Relaxed structures: InGa2Al2N5

In InGa2Al2N5, a fraction x of the Ga atoms was replaced by Sc. Every composition used one cell of 10 atoms with 2 of these sites, and the atoms and the lattice relaxed.

InGa2Al2N5 (Imm2), relaxed in PBEsol0:
{"group": "Imm2", "cell": {"a": 3.181, "b": 15.973, "c": 4.504}, "sites": [["Al", "4d", 0, 0.3965, 0.9991], ["Ga", "4d", 0, 0.2027, 0.0024], ["In", "2a", 0, 0, 0.0014], ["N", "2b", 0, 0.5, 0.1958], ["N", "4d", 0, 0.1088, 0.2722], ["N", "4d", 0, 0.3024, 0.2528]]}

InScGaAl2N5 (Cm), relaxed in HSE06:
{"group": "Cm", "cell": {"a": 16.913, "b": 3.249, "c": 4.63, "beta": 105.68}, "sites": [["Al", "2a", 0.101, 0.5, 0.5959], ["Al", "2a", 0.3998, 0, 0.4043], ["Ga", "2a", 0.1992, 0, 0.1955], ["In", "2a", 0.0025, 0, 0.0026], ["N", "2a", 0.1085, 0, 0.8264], ["N", "2a", 0.1915, 0.5, 0.4287], ["N", "2a", 0.3034, 0, 0.0788], ["N", "2a", 0.3971, 0.5, 0.6217], ["N", "2a", 0.5, 0, 0.297], ["Sc", "2a", 0.2971, 0.5, 0.7992]]}

InScGaAl2N5 (Cm), relaxed in PBEsol:
{"group": "Cm", "cell": {"a": 16.921, "b": 3.25, "c": 4.629, "beta": 105.66}, "sites": [["Al", "2a", 0.1012, 0.5, 0.5966], ["Al", "2a", 0.3994, 0, 0.404], ["Ga", "2a", 0.1996, 0, 0.196], ["In", "2a", 0.0024, 0, 0.0024], ["N", "2a", 0.1087, 0, 0.8268], ["N", "2a", 0.1918, 0.5, 0.4289], ["N", "2a", 0.3032, 0, 0.0771], ["N", "2a", 0.3967, 0.5, 0.6215], ["N", "2a", 0.4999, 0, 0.298], ["Sc", "2a", 0.297, 0.5, 0.7987]]}

InScGaAl2N5 (Cm), relaxed in PBEsol0:
{"group": "Cm", "cell": {"a": 16.814, "b": 3.23, "c": 4.6, "beta": 105.66}, "sites": [["Al", "2a", 0.101, 0.5, 0.5962], ["Al", "2a", 0.3998, 0, 0.4043], ["Ga", "2a", 0.1993, 0, 0.1956], ["In", "2a", 0.0026, 0, 0.0026], ["N", "2a", 0, 0.5, 0.2962], ["N", "2a", 0.1085, 0, 0.8273], ["N", "2a", 0.1915, 0.5, 0.4278], ["N", "2a", 0.3031, 0, 0.0787], ["N", "2a", 0.3973, 0.5, 0.6225], ["Sc", "2a", 0.297, 0.5, 0.7988]]}

InSc2Al2N5 (Imm2), relaxed in HSE06:
{"group": "Imm2", "cell": {"a": 3.296, "b": 16.48, "c": 4.731}, "sites": [["Al", "4d", 0, 0.4017, 0.0018], ["In", "2a", 0, 0, 0.0005], ["N", "2b", 0, 0.5, 0.2111], ["N", "4d", 0, 0.1024, 0.2852], ["N", "4d", 0, 0.3074, 0.2341], ["Sc", "4d", 0, 0.1988, 0.9981]]}

InSc2Al2N5 (Imm2), relaxed in PBEsol:
{"group": "Imm2", "cell": {"a": 3.294, "b": 16.45, "c": 4.731}, "sites": [["Al", "4d", 0, 0.4013, 0.0013], ["In", "2a", 0, 0, 0.0002], ["N", "2b", 0, 0.5, 0.21], ["N", "4d", 0, 0.1029, 0.285], ["N", "4d", 0, 0.307, 0.2354], ["Sc", "4d", 0, 0.1992, 0.9983]]}

InSc2Al2N5 (Imm2), relaxed in r2SCAN:
{"group": "Imm2", "cell": {"a": 3.298, "b": 16.499, "c": 4.744}, "sites": [["Al", "4d", 0, 0.4016, 0.9984], ["In", "2a", 0, 0, 0.9998], ["N", "2b", 0, 0.5, 0.7907], ["N", "4d", 0, 0.1025, 0.7138], ["N", "4d", 0, 0.3076, 0.766], ["Sc", "4d", 0, 0.1989, 0.0015]]}
